Orthorhombic Zn3SeTe2 from first principles

This crystal was modelled from Cd3SeTe2 (Immm; itself made from CdTe by substitution) by replacing Cd by Zn.

Method
The geometry is from PBEsol (VASP, 450 eV cutoff) under symmetry constraints. Values from the machine-learned potential PET-OMat-S follow a separate relaxation.

Computing times, on virtual CPUs of a shared server
Method | k-points | One run
PBEsol (VASP) | 9×9×9 | 2.6 min on 1 CPU
PET-OMat-S | n/a | under 1 s on 1 CPU
One run is the wall time to compute the 6-atom cell from scratch, at fixed geometry with those k-points, plus any analysis of its bands, orbitals and charges, which differs between methods.

A machine-learned potential finds that this structure, once disturbed, distorts and gains at least 123 meV per atom. The density of states is a broadened average over interpolated bands, and can be 20% or more from the value at the Fermi level itself.

Structure
Orthorhombic, Immm (No. 71), with a = 3.872 Å, b = 5.550 Å, c = 11.874 Å
Se 2d (0, 1/2, 0)
Zn 2a (0, 0, 0), 4i (0, 0, 0.3508)
Te 4j (1/2, 0, 0.1678)

Properties
Formation energy (eV/atom): PBEsol gives −0.233, PET-OMat-S gives −0.242
Volume per atom (Å³): PBEsol gives 21.26, PET-OMat-S gives 22.64
Density of states at E_F (states/eV per atom): PBEsol gives 0.37

It has no band gap in PBEsol.

Stability
At 0 K, PET-OMat-S finds it unstable, with imaginary vibration at the zone centre (down to 70i cm⁻¹).